Orthorhombic La2ZnO4 from first principles

This crystal was built from La2CuO4 (Cmce) by replacing Cu by Zn.

Method
Structure relaxed by PBE in the program VASP. Also run on that structure: SCAN (VASP) and PBEsol (Quantum ESPRESSO). Relaxed separately: the machine-learned potential SevenNet-l3i5.

Computing times, on virtual CPUs of a shared server
Method | k-points | One run
PBE (VASP) | 7×7×6 | not given
PBEsol (Quantum ESPRESSO) | 7×7×6 | 3.8 min on 12 CPUs
SCAN (VASP) | 7×7×6 | not given
SevenNet-l3i5 | n/a | 1.1 s on 1 CPU
One run is the wall time to compute the 14-atom cell from scratch, at fixed geometry with those k-points, plus any analysis of its bands, orbitals and charges, which differs between methods.

In PBE, the conduction edge lies off the points of symmetry and was only roughly located, which at times puts the electron mass 10% or more off. In PBE, the valence edge lies off the points of symmetry and was only roughly located, which at times puts the hole mass 10% or more off.

Structure
The crystal is orthorhombic (Cmce). Its primitive cell in extended XYZ format, in Å:
14
Lattice="2.7814 -6.291 0 2.7814 6.291 0 0 0 5.7727" pbc="T T T"
O 1.391 -0.261 4.33
O 2.781 -3.973 5.314
O 2.781 -2.318 2.428
O 1.391 0.261 1.443
O 4.172 -0.261 4.33
O 2.781 2.318 3.345
O 2.781 3.973 0.458
O 4.172 0.261 1.443
Zn 0 0 0
Zn 2.781 0 2.886
La 2.781 1.74 5.678
La 2.781 -1.74 0.095
La 2.781 -4.551 2.981
La 2.781 4.551 2.792

La has 8 O at 2.30 to 2.86 Å; Zn has 6 O at 2.02 to 2.36 Å.

Stability
At 0 K, SevenNet-l3i5 finds it unstable, with imaginary vibration at the zone centre (down to 58i cm⁻¹).

Properties
Property | Method and value
Band gap (eV) | PBE gives 2.21, SCAN gives 2.58, PBEsol gives 2.18
Formation energy (eV/atom) | PBE gives −2.785
Volume per atom (Å³) | PBE gives 14.43, SevenNet-l3i5 gives 14.42
Harmonic-mean electron mass (m_e) | PBE gives 1.371, PBEsol gives 1.234
Harmonic-mean hole mass (m_e) | PBE gives 0.77, PBEsol gives 0.75

In PBE the gap is direct; the valence edge is mainly O p and Zn d; the conduction edge is mainly La d and La f.